Relaxed structures: LaYAl2O6

Biaxial strain was applied to LaYAl2O6 in the (001) plane. Positive strain is tensile. The atoms and the rest of the lattice relaxed, so that the only stress is the imposed one.

LaYAl2O6 (I-42m), -0.5% biaxial strain in the (001) plane, relaxed in r2SCAN (VASP):
{"group": "I-42m", "cell": {"a": 5.246, "c": 7.577}, "sites": [["Al", "4d", 0, 0.5, 0.25], ["La", "2a", 0, 0, 0], ["O", "4c", 0, 0.5, 0], ["O", "8i", 0.2022, 0.2022, 0.7385], ["Y", "2b", 0, 0, 0.5]]}

LaYAl2O6 (I-42m), -0.5% biaxial strain in the (001) plane, relaxed in PBEsol (GPAW):
{"group": "I-42m", "cell": {"a": 5.24, "c": 7.584}, "sites": [["Al", "4d", 0, 0.5, 0.25], ["La", "2a", 0, 0, 0], ["O", "4c", 0, 0.5, 0], ["O", "8i", 0.1979, 0.1979, 0.7371], ["Y", "2b", 0, 0, 0.5]]}

LaYAl2O6 (I-42m), -1.5% biaxial strain in the (001) plane, relaxed in r2SCAN (VASP):
{"group": "I-42m", "cell": {"a": 5.193, "c": 7.637}, "sites": [["Al", "4d", 0, 0.5, 0.25], ["La", "2a", 0, 0, 0], ["O", "4c", 0, 0.5, 0], ["O", "8i", 0.2017, 0.2017, 0.7382], ["Y", "2b", 0, 0, 0.5]]}

LaYAl2O6 (I-42m), -1.5% biaxial strain in the (001) plane, relaxed in PBEsol (GPAW):
{"group": "I-42m", "cell": {"a": 5.188, "c": 7.641}, "sites": [["Al", "4d", 0, 0.5, 0.25], ["La", "2a", 0, 0, 0], ["O", "4c", 0, 0.5, 0], ["O", "8i", 0.1974, 0.1974, 0.7368], ["Y", "2b", 0, 0, 0.5]]}

LaYAl2O6 (I-42m), -1.5% biaxial strain in the (001) plane, other dimensions held, relaxed in r2SCAN (VASP):
{"group": "I-42m", "cell": {"a": 5.193, "c": 7.549}, "sites": [["Al", "4d", 0, 0.5, 0.25], ["La", "2a", 0, 0, 0], ["O", "4c", 0, 0.5, 0], ["O", "8i", 0.2028, 0.2028, 0.7385], ["Y", "2b", 0, 0, 0.5]]}

LaYAl2O6 (I-42m), -1.5% biaxial strain in the (001) plane, other dimensions held, relaxed in PBEsol (GPAW):
{"group": "I-42m", "cell": {"a": 5.188, "c": 7.556}, "sites": [["Al", "4d", 0, 0.5, 0.25], ["La", "2a", 0, 0, 0], ["O", "4c", 0, 0.5, 0], ["O", "8i", 0.1984, 0.1984, 0.7371], ["Y", "2b", 0, 0, 0.5]]}
